Relaxed structures: Fe2Al3Si

In Fe2Al3Si, one Fe atom in 8 was replaced by Ga, In or Sb. All runs used one cell of 24 atoms, in which the atoms and the lattice relaxed.

Ga substituting for Fe in Fe2Al3Si (Fd-3m), 1 in 8, relaxed in r2SCAN (VASP):
{"group": "R3m", "cell": {"a": 7.643, "c": 18.402}, "sites": [["Al", "9b", 0.0633, 0.5316, 0.9832], ["Al", "9b", 0.067, 0.5335, 0.7321], ["Al", "9b", 0.1913, 0.3825, 0.6021], ["Al", "9b", 0.2047, 0.4095, 0.8509], ["Fe", "3a", 0, 0, 0.4053], ["Fe", "9b", 0.0921, 0.5461, 0.3911], ["Fe", "9b", 0.2139, 0.4277, 0.1975], ["Ga", "3a", 0, 0, 0.8305], ["Si", "3a", 0, 0, 0.6289], ["Si", "9b", 0.0214, 0.5107, 0.1214]]}

Ga substituting for Fe in Fe2Al3Si (Fd-3m), 1 in 8, relaxed in PBEsol (VASP):
{"group": "R3m", "cell": {"a": 7.647, "c": 18.42}, "sites": [["Al", "9b", 0.0648, 0.5324, 0.9828], ["Al", "9b", 0.0691, 0.5346, 0.7318], ["Al", "9b", 0.1923, 0.3846, 0.6023], ["Al", "9b", 0.2052, 0.4103, 0.8514], ["Fe", "3a", 0, 0, 0.405], ["Fe", "9b", 0.0915, 0.5458, 0.3913], ["Fe", "9b", 0.2137, 0.4274, 0.1977], ["Ga", "3a", 0, 0, 0.8298], ["Si", "3a", 0, 0, 0.6291], ["Si", "9b", 0.0221, 0.511, 0.1214]]}

In substituting for Fe in Fe2Al3Si (Fd-3m), 1 in 8, relaxed in r2SCAN (VASP):
{"group": "R3m", "cell": {"a": 7.736, "c": 18.518}, "sites": [["Al", "9b", 0.0638, 0.5319, 0.9829], ["Al", "9b", 0.0656, 0.5328, 0.7316], ["Al", "9b", 0.1827, 0.3654, 0.6034], ["Al", "9b", 0.2097, 0.4194, 0.8494], ["Fe", "3a", 0, 0, 0.404], ["Fe", "9b", 0.0901, 0.545, 0.3911], ["Fe", "9b", 0.214, 0.4279, 0.1977], ["In", "3a", 0, 0, 0.8398], ["Si", "3a", 0, 0, 0.6304], ["Si", "9b", 0.0272, 0.5136, 0.1193]]}

In substituting for Fe in Fe2Al3Si (Fd-3m), 1 in 8, relaxed in PBEsol (VASP):
{"group": "R3m", "cell": {"a": 7.738, "c": 18.495}, "sites": [["Al", "9b", 0.0661, 0.5331, 0.9822], ["Al", "9b", 0.0679, 0.5339, 0.7311], ["Al", "9b", 0.1842, 0.3683, 0.6037], ["Al", "9b", 0.2096, 0.4191, 0.8502], ["Fe", "3a", 0, 0, 0.4037], ["Fe", "9b", 0.0897, 0.5449, 0.3915], ["Fe", "9b", 0.2138, 0.4277, 0.1976], ["In", "3a", 0, 0, 0.8392], ["Si", "3a", 0, 0, 0.6304], ["Si", "9b", 0.0276, 0.5138, 0.1194]]}

Sb substituting for Fe in Fe2Al3Si (Fd-3m), 1 in 8, relaxed in r2SCAN (VASP):
{"group": "R3m", "cell": {"a": 7.79, "c": 18.359}, "sites": [["Al", "9b", 0.0647, 0.5324, 0.9813], ["Al", "9b", 0.0656, 0.5328, 0.731], ["Al", "9b", 0.1802, 0.3604, 0.6036], ["Al", "9b", 0.2081, 0.4163, 0.851], ["Fe", "3a", 0, 0, 0.4015], ["Fe", "9b", 0.0917, 0.5458, 0.3935], ["Fe", "9b", 0.2145, 0.4291, 0.1967], ["Sb", "3a", 0, 0, 0.841], ["Si", "3a", 0, 0, 0.6317], ["Si", "9b", 0.0324, 0.5162, 0.1181]]}

Sb substituting for Fe in Fe2Al3Si (Fd-3m), 1 in 8, relaxed in PBEsol (VASP):
{"group": "R3m", "cell": {"a": 7.79, "c": 18.386}, "sites": [["Al", "9b", 0.0669, 0.5334, 0.981], ["Al", "9b", 0.0682, 0.5341, 0.7306], ["Al", "9b", 0.1816, 0.3632, 0.6039], ["Al", "9b", 0.2088, 0.4176, 0.8514], ["Fe", "3a", 0, 0, 0.4011], ["Fe", "9b", 0.0913, 0.5457, 0.3937], ["Fe", "9b", 0.2142, 0.4283, 0.1971], ["Sb", "3a", 0, 0, 0.8394], ["Si", "3a", 0, 0, 0.6317], ["Si", "9b", 0.0334, 0.5167, 0.1183]]}
